Trigonal Zr2Al2Si2C5 from first principles

The starting structure is that of Al4Zr2C5 (R-3m), with 1/2 of the Al replaced by Si in one ordered arrangement.

We optimised the atoms and lattice with plane-wave r2SCAN in our DFT code, keeping the symmetry. For comparison we relaxed it with PBEsol (our DFT code), the machine-learned potential PET-OMat-S and the hybrid HSE06 (our DFT code).

Computing times, on virtual CPUs of a shared AMD EPYC server
Method | k-points | One run
r2SCAN (our DFT code) | 11×11×11 | 78 s on 1 CPU
r2SCAN (VASP) | 11×11×11 | not given
PBEsol (our DFT code) | 11×11×11 | 44 s on 1 CPU
r2SCAN+SOC (our DFT code) | 11×11×11 | 1.7 min on 2 CPUs
HSE06 (our DFT code) | 10×10×10 | 46 s on 12 CPUs
HISS (our DFT code) | 10×10×10 | 51 s on 12 CPUs
PET-OMat-S | n/a | under 1 s on 1 CPU
One run is the wall time to compute the 11-atom cell from scratch, at fixed geometry with those k-points, plus any analysis of its bands, orbitals and charges, which differs between methods.

The formation energy's elemental references include diamond-cubic C. HSE06 tends to make a metal's bands too wide and its moments too large, so a GGA is often nearer to measurement. The density of states is a broadened average over interpolated bands, and can be 20% or more from the value at the Fermi level itself.

The crystal is trigonal (R-3m). Its primitive cell in fractional coordinates:
a, b, c = 3.281, 3.281, 13.664 Å; α, β, γ = 96.9°, 96.9°, 60°
C 0.7583 0.7583 0.2749
C 0.6358 0.6358 0.9075
C 0.5 0.5 0.5
C 0.3642 0.3642 0.0925
C 0.2417 0.2417 0.7251
Al 0.6898 0.6898 0.0693
Al 0.3102 0.3102 0.9307
Si 0.5903 0.5903 0.771
Si 0.4097 0.4097 0.229
Zr 0.1356 0.1356 0.4068
Zr 0.8644 0.8644 0.5932

Property | Method and value
Formation energy (eV/atom) | r2SCAN gives −0.444, PBEsol gives −0.352, PET-OMat-S gives −0.347, HSE06 gives −0.396
Bulk modulus (GPa) | PBEsol gives 199, PET-OMat-S gives 185, HSE06 gives 204
Density of states within 0.4 eV of E_F (states/eV per atom) | r2SCAN gives 0.13, PBEsol gives 0.14, HSE06 gives 0.10
Shear modulus (GPa) | PBEsol gives 132, PET-OMat-S gives 123, HSE06 gives 147

At 0 K, PBEsol finds no imaginary vibration at the zone centre.